LaTaNbIr2 (I-4m2)

The starting structure is a calculated one from the Alexandria database (agm005022390).

r2SCAN: meta-GGA DFT (our DFT code), gave the structure
HSE06: hybrid DFT (our DFT code), relaxed for itself
PBEsol: plane-wave DFT (our DFT code), relaxed for itself
PET-OMAD-S: machine-learned potential, relaxed for itself

Computing times, on virtual CPUs of a shared AMD EPYC server
Method | k-points | One run
r2SCAN (our DFT code) | 9×9×9 | 64 s on 1 CPU
r2SCAN (GPAW) | 9×9×9 | not given
PBEsol (our DFT code) | 9×9×9 | 28 s on 1 CPU
SCAN (VASP) | 9×9×9 | not given
M11-L (VASP) | 9×9×9 | not given
HSE06 (our DFT code) | 7×7×7 | 50 s on 4 CPUs
PET-OMAD-S | n/a | under 1 s on 1 CPU
PBEsol+DMFT (w2dynamics) | 10×10×10 | not given
One run is the wall time to compute the 5-atom cell from scratch, at fixed geometry with those k-points, plus any analysis of its bands, orbitals and charges, which differs between methods. DMFT's k-points and times are for primitive cells, which can have fewer atoms, and one run covers its bands and all the iterations of its loop.

HSE06 tends to make a metal's bands too wide and its moments too large, so a GGA is often nearer to measurement. The density of states is a broadened average over interpolated bands, and can be 20% or more from the value at the Fermi level itself.

The crystal is tetragonal (I-4m2). Its primitive cell in POSCAR format:
LaTaNbIr2
1.0
-4.4739 0 0
0 4.4739 0
2.2369 -2.2369 -5.3148
Nb La Ta Ir
1 1 1 2
Direct
0.75 0.25 0.5
0 0 0
0.25 0.75 0.5
0.6284 0.6284 0.2568
0.3716 0.3716 0.7432

Property | Method and value
Formation energy (eV/atom) | r2SCAN gives −0.656, HSE06 gives −0.701, PBEsol gives −0.513, PET-OMAD-S gives −0.486
Volume per atom (Å³) | r2SCAN gives 21.28, HSE06 gives 21.07, PBEsol gives 20.77, PET-OMAD-S gives 20.82
Bulk modulus (GPa) | HSE06 gives 162, PBEsol gives 165, PET-OMAD-S gives 157
Density of states at E_F (states/eV per atom) | r2SCAN gives 0.62, HSE06 gives 0.54, PBEsol gives 0.64
Shear modulus (GPa) | HSE06 gives 60, PBEsol gives 55, PET-OMAD-S gives 46
Debye temperature from elasticity (K) | HSE06 gives 265, PBEsol gives 253, PET-OMAD-S gives 233
Highest phonon at Γ (cm⁻¹) | HSE06 gives 235, PBEsol gives 228, PET-OMAD-S gives 214

It has no band gap in r2SCAN. It has none in HSE06 either. Dynamical mean-field theory (PBEsol+DMFT in w2dynamics; U = 3 eV and J = 0.48 eV on Nb d; no 4f states) describes the paramagnet at 600 K. Such results depend on U and J. The paramagnet is a Fermi liquid. It has a mass enhancement of 1.0 and no large unscreened d moment.

At 0 K, PBEsol finds no imaginary vibration at the zone centre.